Computed properties of Hf3Au3Zn3Al2Ga (P-1)

This crystal was derived from TiAuZnGa (Pmmm) by replacing 66.7% of the Ga by Al in an ordered pattern, then rearranging the Al and Ga atoms into a pattern of space group P-1, then replacing Ti by Hf.

Method
r2SCAN: meta-GGA DFT, gave the structure
HSE06: hybrid DFT, relaxed for itself
PET-OMat-S: machine-learned potential, relaxed for itself

Computing times, on virtual CPUs of a shared AMD EPYC server
Method | k-points | One run
r2SCAN | 6×4×4 | 4.2 min on 4 CPUs
r2SCAN+SOC | 6×4×4 | 2.6 min on 12 CPUs
HSE06 | 6×4×4 | 2.8 min on 16 CPUs
PET-OMat-S | n/a | under 1 s on 1 CPU
One run is the wall time to compute the 24-atom cell from scratch, at fixed geometry with those k-points, plus any analysis of its bands, orbitals and charges, which differs between methods.

HSE06 tends to make a metal's bands too wide and its moments too large, so a GGA is often nearer to measurement. The density of states is a broadened average over interpolated bands, and can be 20% or more from the value at the Fermi level itself.

Structure
data_Hf3Au3Zn3Al2Ga
_symmetry_space_group_name_H-M 'P-1'
_symmetry_Int_Tables_number 2
_cell_length_a 5.807
_cell_length_b 9.014
_cell_length_c 9.152
_cell_angle_alpha 66.1
_cell_angle_beta 72.06
_cell_angle_gamma 71.39
loop_
_atom_site_label
_atom_site_fract_x
_atom_site_fract_y
_atom_site_fract_z
Hf1 0.3429 0.0021 0.3362
Hf2 0.1725 0.4977 0.1701
Hf3 0 0 0
Hf4 0.5 0.5 0.5
Zn1 0.5865 0.2505 0.0795
Zn2 0.0845 0.7511 0.583
Zn3 0.2475 0.2506 0.7525
Al1 0.252 0.752 0.2511
Al2 0.0827 0.2507 0.0843
Ga1 0.42 0.2511 0.4165
Au1 0.1506 0.0013 0.6713
Au2 0.6739 0.5038 0.1623
Au3 0 0.5 0.5
Au4 0.5 0 0

Properties
Method | Formation energy (eV/atom) | Volume per atom (Å³) | Bulk modulus (GPa) | Density of states within 0.4 eV of E_F (states/eV per atom)
r2SCAN | −0.407 | 16.92 | n/a | 0.42
HSE06 | −0.393 | 17.20 | n/a | 0.37
PET-OMat-S | −0.382 | 17.39 | 110 | n/a

It has no band gap in r2SCAN, and the states at the Fermi level are mainly Hf d. It has none in HSE06 either.

Stability
At 0 K, PET-OMat-S finds no imaginary vibration in a supercell of 48 atoms.